Computed properties of SnZrReSe6 (P3m1)

SnZrReSe6 was modelled from SnZrMoSe6 (P3m1; itself made from SnSe2 by substitution) by replacing Mo by Re.

Method
rev-vdW-DF2: plane-wave DFT (VASP), gave the structure
rSCAN: meta-GGA DFT (GPAW), at the rev-vdW-DF2 geometry

Computing times, on virtual CPUs of a shared server
Method | k-points | One run
rev-vdW-DF2 (VASP) | 9×9×2 | not given
rSCAN (GPAW) | 9×9×2 | 6.2 min on 6 CPUs
One run is the wall time to compute the 9-atom cell from scratch, at fixed geometry with those k-points, plus any analysis of its bands, orbitals and charges, which differs between methods.

A machine-learned potential finds that this structure, once disturbed, distorts and gains at least 81 meV per atom. The density of states is a broadened average over interpolated bands, and can be 20% or more from the value at the Fermi level itself. The spins were started parallel, and another order may lie lower.

Structure
The crystal is trigonal (P3m1). Its primitive cell in POSCAR format:
SnZrReSe6
1.0
3.7141 0 0
-1.8571 3.2165 0
0 0 17.9186
Se Zr Re Sn
6 1 1 1
Direct
0.6667 0.3333 0.255
0.3333 0.6667 0.0992
0.6667 0.3333 0.5687
0.3333 0.6667 0.4123
0.6667 0.3333 0.9151
0.3333 0.6667 0.7497
0 0 0.6595
0 0 0.3336
0 0 0.0068

Properties
Method | Formation energy (eV/atom) | Spin moment per atom (μB) | Volume per atom (Å³) | Density of states at E_F (states/eV per atom)
rev-vdW-DF2 | −0.520 | 0.09 | 23.79 | 0.37
rSCAN | n/a | 0.30 | n/a | 0.22

It has no band gap in rev-vdW-DF2, and the states at the Fermi level are mainly Re d and Se p.